Co5AuAgIn5 (Cm)

Co5AuAgIn5 was derived from Ni5AuAgIn5 (Cm; itself made from NiIn by substitution) by replacing Ni by Co.

PBEsol: plane-wave DFT (Quantum ESPRESSO), gave the structure
SevenNet-l3i5: machine-learned potential, relaxed for itself

Computing times, on virtual CPUs of a shared Intel Xeon server
Method | k-points | One run
PBEsol (Quantum ESPRESSO) | 7×7×4 | 13 min on 16 CPUs
SevenNet-l3i5 | n/a | under 1 s on 1 CPU
One run is the wall time to compute the 12-atom cell from scratch, at fixed geometry with those k-points, plus any analysis of its bands, orbitals and charges, which differs between methods.

The density of states is a broadened average over interpolated bands, and can be 20% or more from the value at the Fermi level itself. The spins were started parallel, and another order may lie lower.

Formation energy (eV/atom): PBEsol gives 0.116, SevenNet-l3i5 gives 0.107
Spin moment per atom (μB): PBEsol gives 0.40
Volume per atom (Å³): PBEsol gives 17.27, SevenNet-l3i5 gives 18.64
Bulk modulus (GPa): SevenNet-l3i5 gives 97
Density of states within 0.4 eV of E_F (states/eV per atom): PBEsol gives 0.90

It has no band gap in PBEsol, and the states at the Fermi level are mainly Co d.

At 0 K, SevenNet-l3i5 finds no imaginary vibration in a supercell of 48 atoms. In PBEsol it is unstable against its elements.

The crystal is monoclinic (Cm). Its primitive cell in fractional coordinates:
a, b, c = 5.164, 5.164, 8.77 Å; α, β, γ = 89.83°, 89.83°, 62.4°
Co 0.47 0.0119 0.9974
Co 0.0119 0.47 0.9974
Co 0.5141 0.9987 0.5002
Co 0.9987 0.5141 0.5002
Co 0.5049 0.5049 0.4972
Ag 0.5011 0.5011 0.003
In 0.3187 0.3187 0.7425
In 0.6852 0.6852 0.748
In 0.9817 0.9817 0.0129
In 0.3101 0.3101 0.2557
In 0.0081 0.0081 0.4948
Au 0.6956 0.6956 0.2509